Relaxed structures: Ni2AuInBi

One point defect at a time was put into Ni2AuInBi: Ni vacancy (next to 3 Au, 2 Bi, 3 In and 3 Ni); Bi-on-Ni antisite (next to 3 Au, 3 Bi, 2 In and 3 Ni). The perfect cell has 30 atoms. Its lattice was held, and the atoms relaxed.

A neutral Ni vacancy (next to 3 Au, 2 Bi, 3 In and 3 Ni) in Ni2AuInBi (P3m1), 30-atom cell, relaxed in PBEsol (VASP):
{"group": "P31m", "cell": {"a": 7.553, "c": 10.777}, "sites": [["Au", "3c", 0, 0.3241, 0.5186], ["Au", "3c", 0, 0.3334, 0.015], ["Bi", "1a", 0, 0, 0.3448], ["Bi", "1a", 0, 0, 0.8348], ["Bi", "2b", "1/3", "2/3", 0.3309], ["Bi", "2b", "1/3", "2/3", 0.8313], ["In", "3c", 0, 0.6703, 0.158], ["In", "3c", 0, 0.6728, 0.6555], ["Ni", "1a", 0, 0, 0.0816], ["Ni", "2b", "1/3", "2/3", 0.0775], ["Ni", "2b", "1/3", "2/3", 0.5754], ["Ni", "3c", 0, 0.6614, 0.4153], ["Ni", "3c", 0, 0.6654, 0.9142]]}

A neutral Bi-on-Ni antisite (next to 3 Au, 3 Bi, 2 In and 3 Ni) in Ni2AuInBi (P3m1), 30-atom cell, relaxed in PBEsol (VASP):
{"group": "P31m", "cell": {"a": 7.553, "c": 10.777}, "sites": [["Au", "3c", 0, 0.6462, 0.0341], ["Au", "3c", 0, 0.6653, 0.5103], ["Bi", "1a", 0, 0, 0.9208], ["Bi", "3c", 0, 0.3376, 0.3339], ["Bi", "3c", 0, 0.3876, 0.8225], ["In", "1a", 0, 0, 0.1859], ["In", "1a", 0, 0, 0.6484], ["In", "2b", "1/3", "2/3", 0.1623], ["In", "2b", "1/3", "2/3", 0.6411], ["Ni", "1a", 0, 0, 0.4184], ["Ni", "2b", "1/3", "2/3", 0.4052], ["Ni", "2b", "1/3", "2/3", 0.924], ["Ni", "3c", 0, 0.3112, 0.0737], ["Ni", "3c", 0, 0.3289, 0.5792]]}
